Relaxed structures: CuCo5S8

Biaxial strain was applied to CuCo5S8 in the (111) plane. Positive strain is tensile. The atoms and the rest of the lattice relaxed, so that the only stress is the imposed one.

CuCo5S8 (F-43m), relaxed in PBEsol (VASP):
{"group": "F-43m", "cell": {"a": 9.233}, "sites": [["Co", "4d", 0.25, 0.25, 0.75], ["Co", "16e", 0.1248, 0.1248, 0.3752], ["Cu", "4a", 0, 0, 0], ["S", "16e", 0.1178, 0.1178, 0.6178], ["S", "16e", 0.1374, 0.1374, 0.1374]]}

CuCo5S8 (F-43m), -0.5% biaxial strain in the (111) plane, relaxed in PBEsol (VASP):
{"group": "R3m", "cell": {"a": 6.496, "c": 16.084}, "sites": [["Co", "3a", 0, 0, 0.2506], ["Co", "3a", 0, 0, 0.6252], ["Co", "9b", 0.0013, 0.5007, 0.125], ["Cu", "3a", 0, 0, 0.9988], ["S", "3a", 0, 0, 0.3817], ["S", "3a", 0, 0, 0.8624], ["S", "9b", 0.0326, 0.5163, 0.3792], ["S", "9b", 0.1765, 0.3529, 0.2062]]}

CuCo5S8 (F-43m), +0.5% biaxial strain in the (111) plane, relaxed in PBEsol (VASP):
{"group": "R3m", "cell": {"a": 6.561, "c": 15.904}, "sites": [["Co", "3a", 0, 0, 0.2494], ["Co", "3a", 0, 0, 0.6244], ["Co", "9b", 0.0001, 0.5, 0.1251], ["Cu", "3a", 0, 0, 0.0011], ["S", "3a", 0, 0, 0.3825], ["S", "3a", 0, 0, 0.8628], ["S", "9b", 0.0336, 0.5168, 0.3791], ["S", "9b", 0.176, 0.352, 0.2057]]}

CuCo5S8 (F-43m), +1% biaxial strain in the (111) plane, relaxed in PBEsol (VASP):
{"group": "R3m", "cell": {"a": 6.594, "c": 15.817}, "sites": [["Co", "3a", 0, 0, 0.376], ["Co", "3a", 0, 0, 0.7512], ["Co", "9b", 0.0004, 0.5002, 0.8748], ["Cu", "3a", 0, 0, 0.9978], ["S", "3a", 0, 0, 0.1371], ["S", "3a", 0, 0, 0.6172], ["S", "9b", 0.0182, 0.5091, 0.1279], ["S", "9b", 0.1837, 0.3675, 0.9543]]}

CuCo5S8 (F-43m), +1% biaxial strain in the (111) plane, other dimensions held, relaxed in PBEsol (VASP):
{"group": "R3m", "cell": {"a": 6.594, "c": 15.992}, "sites": [["Co", "3a", 0, 0, 0.3754], ["Co", "3a", 0, 0, 0.7506], ["Co", "9b", 0.0004, 0.5002, 0.8749], ["Cu", "3a", 0, 0, 0.999], ["S", "3a", 0, 0, 0.1375], ["S", "3a", 0, 0, 0.6173], ["S", "9b", 0.0192, 0.5096, 0.1277], ["S", "9b", 0.1838, 0.3676, 0.9541]]}
